Computed properties of In3Al2GaN3As3 (Cm)

In3Al2GaN3As3 was built from InGaPAs (R3m; itself made from In2PAs by substitution) by replacing 66.7% of the Ga by Al in an ordered pattern, then replacing P by N.

Method
The geometry is from PBEsol (VASP, 520 eV cutoff) under symmetry constraints. Values from the machine-learned potential PET-MAD-S 1.6 follow a separate relaxation.

Computing times, on virtual CPUs of a shared server
Method | k-points | One run
PBEsol (VASP) | 5×5×5 | 3.2 min on 2 CPUs
r2SCAN+rVV10 (VASP) | 5×5×5 | 4.5 min on 6 CPUs
PET-MAD-S 1.6 | n/a | under 1 s on 1 CPU
One run is the wall time to compute the 12-atom cell from scratch, at fixed geometry with those k-points, plus any analysis of its bands, orbitals and charges, which differs between methods.

The density of states is a broadened average over interpolated bands, and can be 20% or more from the value at the Fermi level itself.

Structure
{"space_group": "Cm (No. 8)", "abc_angstrom": [6.502, 11.268, 6.515], "angles": [90, 109.37, 90], "sites": [["N", "4b", 0.2147, 0.1666, 0.1443], ["N", "2a", 0.7143, 0, 0.1424], ["Al", "4b", 0.316, 0.1666, 0.4483], ["Ga", "2a", 0.8195, 0, 0.4589], ["As", "4b", 0.2035, 0.332, 0.6143], ["As", "2a", 0.2071, 0, 0.6145], ["In", "2a", 0.3478, 0, 0.0402], ["In", "4b", 0.3463, 0.3337, 0.0402]]}

Properties
Property | PBEsol | PET-MAD-S 1.6
Formation energy (eV/atom) | −0.220 | −0.349
Volume per atom (Å³) | 18.77 | 18.85
Bulk modulus (GPa) | n/a | 91
Density of states within 0.4 eV of E_F (states/eV per atom) | 0.09 | n/a

It has no band gap in PBEsol.

Stability
At 0 K, PET-MAD-S 1.6 finds no imaginary vibration at the zone centre.